Computed properties of TaNbMo6 (Amm2)

TaNbMo6 was modelled from TiNbMo6 (Amm2) by replacing Ti by Ta.

How was it computed?
The geometry is from r2SCAN (our DFT code, 500 eV cutoff) under symmetry constraints. Values from PBEsol (our DFT code) follow a separate relaxation.

Computing times, on virtual CPUs of a shared AMD EPYC server
Method | k-points | One run
r2SCAN (our DFT code) | 9×8×8 | 2 min on 1 CPU
PBEsol (our DFT code) | 9×8×8 | 80 s on 1 CPU
TPSS (VASP) | 9×8×8 | not given
HSE06 (our DFT code) | 7×7×7 | 77 s on 8 CPUs
One run is the wall time to compute the 8-atom cell from scratch, at fixed geometry with those k-points, plus any analysis of its bands, orbitals and charges, which differs between methods.

The resistivity is only the part that phonons cause in a perfect, ordered crystal, by the Boltzmann equation with harmonic phonons and no thermal expansion. In tests, half of 74 compounds measured 1.1 to 2 times r2SCAN's value, or 1.2 to 2.1 times PBEsol's, in part from their defects. A quarter measured more, carbides often several times as much, and a few about a third less than was computed. Spin-orbit coupling is left out, and can matter with Ta: in tests with Ta, W, Re, Ir and Pt, leaving it out put the resistivity 4 to 36% low. The mean over directions is the inverse of the mean conductivity, and is near a polycrystal's value.

Where are the atoms?
The crystal is orthorhombic (Amm2). Its primitive cell in POSCAR format:
TaNbMo6
1.0
4.5006 0 0
0 3.1851 4.5032
0 -3.1851 4.5032
Ta Nb Mo
1 1 6
Direct
0 0.9996 0.9996
0.5 0.7512 0.7512
0 0.5 0.5
0.5 0.2484 0.2484
0 0.0024 0.4975
0 0.4975 0.0024
0.5 0.2531 0.7469
0.5 0.7469 0.2531

What is known of its stability?
At 0 K, r2SCAN finds no imaginary vibration in a supercell of 96 atoms.

What does the calculation predict?
Property | Method and value
Formation energy (eV/atom) | r2SCAN gives −0.106, PBEsol gives −0.102
Volume per atom (Å³) | r2SCAN gives 16.14, PBEsol gives 15.81
Resistivity from phonons at 300 K (mean over directions), in μΩ cm | r2SCAN gives 5.03, PBEsol gives 4.80
Bulk modulus (GPa) | PBEsol gives 261

It has no band gap in r2SCAN, and the states at the Fermi level are mainly Mo d. It has none in HSE06 either.